HfZrNiSi2 (I-4m2)

HfZrNiSi2 was modelled from HfTiNiSi2 (I-4m2; itself made from HfNi2Si2 by substitution) by replacing Ti by Zr.

How was it computed?
We optimised the atoms and lattice with plane-wave PBEsol in VASP, keeping the symmetry. For comparison we relaxed it with the machine-learned potential SevenNet-l3i5.

Computing times, on virtual CPUs of a shared server
Method | k-points | One run
PBEsol (VASP) | 11×11×11 | 2.5 min on 1 CPU
SevenNet-l3i5 | n/a | under 1 s on 1 CPU
One run is the wall time to compute the 5-atom cell from scratch, at fixed geometry with those k-points, plus any analysis of its bands, orbitals and charges, which differs between methods.

A machine-learned potential finds that this structure, once disturbed, distorts and gains at least 163 meV per atom. The density of states is a broadened average over interpolated bands, and can be 20% or more from the value at the Fermi level itself. The properties listed below are for a state with no moment on Ni.

Where are the atoms?
The crystal is tetragonal (I-4m2). Its primitive cell in extended XYZ format, in Å:
5
Lattice="0 -3.8435 0 -3.8435 0 0 1.9217 -1.9217 -5.5788" pbc="T T T"
Si -1.922 -1.922 -1.136
Si 0 -3.843 -4.442
Zr -1.922 -3.843 -2.789
Ni 0 -1.922 -2.789
Hf 0 0 0

What does the calculation predict?
Method | Formation energy (eV/atom) | Volume per atom (Å³) | Density of states at E_F (states/eV per atom)
PBEsol | −0.454 | 16.48 | 0.85
SevenNet-l3i5 | −0.541 | 16.86 | n/a

It has no band gap in PBEsol, and the states at the Fermi level are mainly Ni d, Zr d and Hf d.

What is known of its stability?
At 0 K, SevenNet-l3i5 finds it unstable, with imaginary vibration at the zone centre (down to 106i cm⁻¹).